Crystal record: Hf8CN (Fm-3m)

Hf8CN was modelled from Ti4N (Pm-3m) by replacing 50% of the N by C in an ordered pattern, then replacing Ti by Hf.

Method
Our DFT code relaxed the cell in r2SCAN, with our DFT code's soft PAW datasets, plane waves to 500 eV, Gaussian smearing of 0.1 eV. A copy was also relaxed with the hybrid HSE06 (our DFT code), PBEsol (our DFT code) and the machine-learned potential SevenNet-l3i5.

Computing times, on virtual CPUs of a shared AMD EPYC server
Method | k-points | One run
r2SCAN (our DFT code) | 7×7×7 | 57 s on 1 CPU
r2SCAN (VASP) | 7×7×7 | not given
PBEsol (our DFT code) | 7×7×7 | 28 s on 1 CPU
OFR2 (VASP) | 7×7×7 | not given
TPSS (VASP) | 7×7×7 | not given
HSE06 (our DFT code) | 7×7×7 | 55 s on 16 CPUs
SevenNet-l3i5 | n/a | 1.4 s on 1 CPU
One run is the wall time to compute the 10-atom cell from scratch, at fixed geometry with those k-points, plus any analysis of its bands, orbitals and charges, which differs between methods.

The formation energy's elemental references include diamond-cubic C. HSE06 tends to make a metal's bands too wide and its moments too large, so a GGA is often nearer to measurement. The density of states is a broadened average over interpolated bands, and can be 20% or more from the value at the Fermi level itself.

Structure
The crystal is cubic (Fm-3m). Its primitive cell in POSCAR format:
Hf8CN
1.0
4.5256 0 4.5256
0 4.5256 4.5256
0 -4.5256 4.5256
C N Hf
1 1 8
Direct
0.5 0.25 0.75
0.5 0.75 0.25
0 0 0
0 0.5 0.5
0.9961 0.5019 0.0019
0.0039 0.9981 0.4981
0.5 0.9981 0.0019
0.5 0.5019 0.4981
0.5 0.9981 0.4981
0.5 0.5019 0.0019

Properties
Property | r2SCAN | HSE06 | PBEsol | SevenNet-l3i5
Formation energy (eV/atom) | −0.539 | −0.483 | −0.523 | −0.528
Volume per atom (Å³) | 18.54 | 18.73 | 18.04 | 18.62
Bulk modulus (GPa) | n/a | 141 | 153 | 113
Density of states at E_F (states/eV per atom) | 1.04 | 0.91 | 1.03 | n/a
Shear modulus (GPa) | n/a | 74 | 82 | 35
Debye temperature from elasticity (K) | n/a | 298 | 312 | 207

It has no band gap in r2SCAN, and the states at the Fermi level are mainly Hf d. It has none in HSE06 either.

Stability
At 0 K, r2SCAN finds no imaginary vibration at the zone centre, though HSE06 finds it unstable, with imaginary vibration at the zone centre (down to 41i cm⁻¹).